Computed properties of CdIn2GeSb3As (Cm)

This crystal was modelled from CdIn2GeAs4 (I-42m) by replacing 75% of the As by Sb in an ordered pattern.

The geometry is from PBEsol (our DFT code, 420 eV cutoff) under symmetry constraints. Values from the machine-learned potential PET-OMat-S+D3(BJ), r2SCAN (our DFT code) and the hybrid HSE06 (VASP) follow a separate relaxation.

Computing times, on virtual CPUs of a shared AMD EPYC server
Method | k-points | One run
PBEsol (our DFT code) | 5×5×5 | 1.8 min on 1 CPU
r2SCAN (our DFT code) | 5×5×5 | 96 s on 1 CPU
HSE06 (VASP) | 3×3×3 | not given
PET-OMat-S+D3(BJ) | n/a | under 1 s on 1 CPU
One run is the wall time to compute the 8-atom cell from scratch, at fixed geometry with those k-points, plus any analysis of its bands, orbitals and charges, which differs between methods. Semilocal runs correct the energies, forces and stresses of HSE06 (VASP) for a coarse k-mesh, and a single run's time leaves them out.

Property | PBEsol | PET-OMat-S+D3(BJ) | r2SCAN | HSE06
Formation energy (eV/atom) | −0.021 | 0.016 | −0.149 | −0.144
Volume per atom (Å³) | 31.15 | 31.57 | 31.68 | 31.47
Bulk modulus (GPa) | 48 | 45 | 48 | n/a
Shear modulus (GPa) | 22 | 20 | 24 | n/a
Debye temperature from elasticity (K) | 206 | 198 | 216 | n/a

It has no band gap in PBEsol.

At 0 K, PBEsol finds no imaginary vibration at the zone centre. Its PBEsol energy of mixing from CdIn2GeAs4 and CdIn2GeSb4 in the I-42m structure is +9 meV/atom.

The crystal is monoclinic, Cm (No. 8), with a = 8.960 Å, b = 8.962 Å, c = 7.624 Å, β = 125.5°. Its sites are Ge 2a (0.492, 0, 0.007); As 2a (0.381, 0, 0.238); Sb 4b (0.380, 0.241, 0.761), 2a (0.857, 0, 0.239); Cd 2a (0.018, 0, 0.010); In 4b (0.496, 0.238, 0.491). Cd has 1 As at 2.65 and 3 Sb at 2.79 to 2.83 Å; In has 1 As at 2.65 and 3 Sb at 2.80 to 2.82 Å; Ge has 1 As at 2.48 and 3 Sb at 2.65 to 2.66 Å.